Relaxed structures: Mo2RuAl5

One point defect at a time was put into Mo2RuAl5: Al vacancy (next to 8 Al and 4 Mo); Al-on-Mo antisite (next to 12 Al); Ru vacancy. The perfect cell has 32 atoms. Its lattice was held, and the atoms relaxed.

Mo2RuAl5 (P4/mmm), relaxed in r2SCAN:
{"group": "P4/mmm", "cell": {"a": 3.798, "c": 8.199}, "sites": [["Al", "1c", 0.5, 0.5, 0], ["Al", "4i", 0, 0.5, 0.2576], ["Mo", "1a", 0, 0, 0], ["Mo", "1d", 0.5, 0.5, 0.5], ["Ru", "1b", 0, 0, 0.5]]}

A neutral Al vacancy (next to 8 Al and 4 Mo) in Mo2RuAl5 (P4/mmm), 32-atom cell, relaxed in r2SCAN:
{"group": "I4/mmm", "cell": {"a": 7.595, "c": 16.398}, "sites": [["Al", "2a", 0, 0, 0], ["Al", "4c", 0, 0.5, 0], ["Al", "16n", 0, 0.2476, 0.3752], ["Al", "16n", 0, 0.2501, 0.1295], ["Mo", "4d", 0, 0.5, 0.25], ["Mo", "4e", 0, 0, 0.2521], ["Mo", "8h", 0.2424, 0.2424, 0], ["Ru", "8f", 0.25, 0.25, 0.25]]}

A neutral Al vacancy (next to 8 Al and 4 Mo) in Mo2RuAl5 (P4/mmm), 32-atom cell, relaxed in PBEsol:
{"group": "I4/mmm", "cell": {"a": 7.58, "c": 16.344}, "sites": [["Al", "2a", 0, 0, 0], ["Al", "4c", 0, 0.5, 0], ["Al", "16n", 0, 0.2472, 0.375], ["Al", "16n", 0, 0.2501, 0.1299], ["Mo", "4d", 0, 0.5, 0.25], ["Mo", "4e", 0, 0, 0.2521], ["Mo", "8h", 0.2426, 0.2426, 0], ["Ru", "8f", 0.25, 0.25, 0.25]]}

A neutral Al-on-Mo antisite (next to 12 Al) in Mo2RuAl5 (P4/mmm), 32-atom cell, relaxed in r2SCAN:
{"group": "I4/mmm", "cell": {"a": 7.595, "c": 16.398}, "sites": [["Al", "2a", 0, 0, 0], ["Al", "8h", 0.2488, 0.2488, 0.5], ["Al", "16n", 0, 0.2481, 0.3711], ["Al", "16n", 0, 0.2554, 0.1283], ["Mo", "2b", 0, 0, 0.5], ["Mo", "4c", 0, 0.5, 0], ["Mo", "8f", 0.25, 0.25, 0.25], ["Ru", "4d", 0, 0.5, 0.25], ["Ru", "4e", 0, 0, 0.2447]]}

A neutral Al-on-Mo antisite (next to 12 Al) in Mo2RuAl5 (P4/mmm), 32-atom cell, relaxed in PBEsol:
{"group": "I4/mmm", "cell": {"a": 7.58, "c": 16.344}, "sites": [["Al", "2a", 0, 0, 0], ["Al", "8h", 0.2486, 0.2486, 0.5], ["Al", "16n", 0, 0.2477, 0.3705], ["Al", "16n", 0, 0.2559, 0.1288], ["Mo", "2b", 0, 0, 0.5], ["Mo", "4c", 0, 0.5, 0], ["Mo", "8f", 0.25, 0.25, 0.25], ["Ru", "4d", 0, 0.5, 0.25], ["Ru", "4e", 0, 0, 0.2442]]}

A neutral Ru vacancy in Mo2RuAl5 (P4/mmm), 32-atom cell, relaxed in r2SCAN:
{"group": "I4/mmm", "cell": {"a": 7.595, "c": 16.398}, "sites": [["Al", "8f", 0.25, 0.25, 0.25], ["Al", "16n", 0, 0.2488, 0.1222], ["Al", "16n", 0, 0.25, 0.3825], ["Mo", "4d", 0, 0.5, 0.25], ["Mo", "4e", 0, 0, 0.2519], ["Mo", "8h", 0.2394, 0.2394, 0], ["Ru", "2b", 0, 0, 0.5], ["Ru", "4c", 0, 0.5, 0]]}

A neutral Ru vacancy in Mo2RuAl5 (P4/mmm), 32-atom cell, relaxed in PBEsol:
{"group": "I4/mmm", "cell": {"a": 7.58, "c": 16.344}, "sites": [["Al", "8f", 0.25, 0.25, 0.25], ["Al", "16n", 0, 0.2481, 0.1223], ["Al", "16n", 0, 0.2504, 0.3839], ["Mo", "4d", 0, 0.5, 0.25], ["Mo", "4e", 0, 0, 0.253], ["Mo", "8h", 0.2366, 0.2366, 0], ["Ru", "2b", 0, 0, 0.5], ["Ru", "4c", 0, 0.5, 0]]}
